Relaxed structures: In3GaTe2Se2

Hydrostatic pressure was applied to In3GaTe2Se2. The atoms and the lattice relaxed at each pressure.

In3GaTe2Se2 (F222), unstable to distortion according to a learned potential, relaxed in PBEsol (VASP):
{"group": "F222", "cell": {"a": 6.905, "b": 11.267, "c": 11.367}, "sites": [["Ga", "4b", 0, 0, 0.5], ["In", "4a", 0, 0, 0], ["In", "8j", 0.0102, 0.25, 0.75], ["Se", "8i", 0.25, 0.068, 0.75], ["Te", "8h", 0.25, 0.25, 0.0595]]}

In3GaTe2Se2 (F222), unstable to distortion according to a learned potential, relaxed in WC (GPAW):
{"group": "F222", "cell": {"a": 6.895, "b": 11.22, "c": 11.331}, "sites": [["Ga", "4b", 0, 0, 0.5], ["In", "4a", 0, 0, 0], ["In", "8j", 0.0101, 0.25, 0.75], ["Se", "8i", 0.25, 0.0673, 0.75], ["Te", "8h", 0.25, 0.25, 0.0592]]}

In3GaTe2Se2 (F222), unstable to distortion according to a learned potential, relaxed in LDA (CP2K):
{"group": "F222", "cell": {"a": 6.872, "b": 11.171, "c": 11.313}, "sites": [["Ga", "4b", 0, 0, 0.5], ["In", "4a", 0, 0, 0], ["In", "8j", 0.0104, 0.25, 0.75], ["Se", "8i", 0.25, 0.0674, 0.75], ["Te", "8h", 0.25, 0.25, 0.0599]]}

In3GaTe2Se2 (F222), at 1.5 GPa, relaxed in r2SCAN (VASP):
{"group": "F222", "cell": {"a": 6.956, "b": 11.345, "c": 11.518}, "sites": [["Ga", "4b", 0, 0, 0.5], ["In", "4a", 0, 0, 0], ["In", "8j", 0.0104, 0.25, 0.75], ["Se", "8i", 0.25, 0.0715, 0.75], ["Te", "8h", 0.25, 0.25, 0.064]]}

In3GaTe2Se2 (F222), at 1.5 GPa, relaxed in PBEsol (VASP):
{"group": "F222", "cell": {"a": 6.905, "b": 10.851, "c": 11.129}, "sites": [["Ga", "4b", 0, 0, 0.5], ["In", "4a", 0, 0, 0], ["In", "8j", 0.0099, 0.25, 0.75], ["Se", "8i", 0.25, 0.0612, 0.75], ["Te", "8h", 0.25, 0.25, 0.0547]]}

In3GaTe2Se2 (F222), at 1.5 GPa, relaxed in LDA (CP2K):
{"group": "F222", "cell": {"a": 6.872, "b": 10.795, "c": 11.097}, "sites": [["Ga", "4b", 0, 0, 0.5], ["In", "4a", 0, 0, 0], ["In", "8j", 0.0099, 0.25, 0.75], ["Se", "8i", 0.25, 0.0613, 0.75], ["Te", "8h", 0.25, 0.25, 0.0555]]}

In3GaTe2Se2 (F222), at 3 GPa, relaxed in r2SCAN (VASP):
{"group": "F222", "cell": {"a": 6.909, "b": 11.102, "c": 11.311}, "sites": [["Ga", "4b", 0, 0, 0.5], ["In", "4a", 0, 0, 0], ["In", "8j", 0.0104, 0.25, 0.75], ["Se", "8i", 0.25, 0.0673, 0.75], ["Te", "8h", 0.25, 0.25, 0.0608]]}

In3GaTe2Se2 (F222), at 3 GPa, relaxed in PBEsol (VASP):
{"group": "F222", "cell": {"a": 6.868, "b": 10.649, "c": 10.966}, "sites": [["Ga", "4b", 0, 0, 0.5], ["In", "4a", 0, 0, 0], ["In", "8j", 0.0098, 0.25, 0.75], ["Se", "8i", 0.25, 0.0572, 0.75], ["Te", "8h", 0.25, 0.25, 0.0516]]}

In3GaTe2Se2 (F222), at 3 GPa, relaxed in LDA (CP2K):
{"group": "F222", "cell": {"a": 6.838, "b": 10.605, "c": 10.945}, "sites": [["Ga", "4b", 0, 0, 0.5], ["In", "4a", 0, 0, 0], ["In", "8j", 0.0099, 0.25, 0.75], ["Se", "8i", 0.25, 0.0577, 0.75], ["Te", "8h", 0.25, 0.25, 0.0526]]}

In3GaTe2Se2 (F222), at 4.5 GPa, relaxed in r2SCAN (VASP):
{"group": "F222", "cell": {"a": 6.86, "b": 10.946, "c": 11.146}, "sites": [["Ga", "4b", 0, 0, 0.5], ["In", "4a", 0, 0, 0], ["In", "8j", 0.0106, 0.25, 0.75], ["Se", "8i", 0.25, 0.0642, 0.75], ["Te", "8h", 0.25, 0.25, 0.0584]]}

In3GaTe2Se2 (F222), at 4.5 GPa, relaxed in PBEsol (VASP):
{"group": "F222", "cell": {"a": 6.837, "b": 10.472, "c": 10.833}, "sites": [["Ga", "4b", 0, 0, 0.5], ["In", "4a", 0, 0, 0], ["In", "8j", 0.0098, 0.25, 0.75], ["Se", "8i", 0.25, 0.0536, 0.75], ["Te", "8h", 0.25, 0.25, 0.0489]]}

In3GaTe2Se2 (F222), at 4.5 GPa, relaxed in WC (GPAW):
{"group": "F222", "cell": {"a": 6.832, "b": 10.455, "c": 10.824}, "sites": [["Ga", "4b", 0, 0, 0.5], ["In", "4a", 0, 0, 0], ["In", "8j", 0.0096, 0.25, 0.75], ["Se", "8i", 0.25, 0.0535, 0.75], ["Te", "8h", 0.25, 0.25, 0.049]]}

In3GaTe2Se2 (F222), at 4.5 GPa, relaxed in LDA (CP2K):
{"group": "F222", "cell": {"a": 6.81, "b": 10.442, "c": 10.819}, "sites": [["Ga", "4b", 0, 0, 0.5], ["In", "4a", 0, 0, 0], ["In", "8j", 0.0099, 0.25, 0.75], ["Se", "8i", 0.25, 0.0543, 0.75], ["Te", "8h", 0.25, 0.25, 0.0501]]}
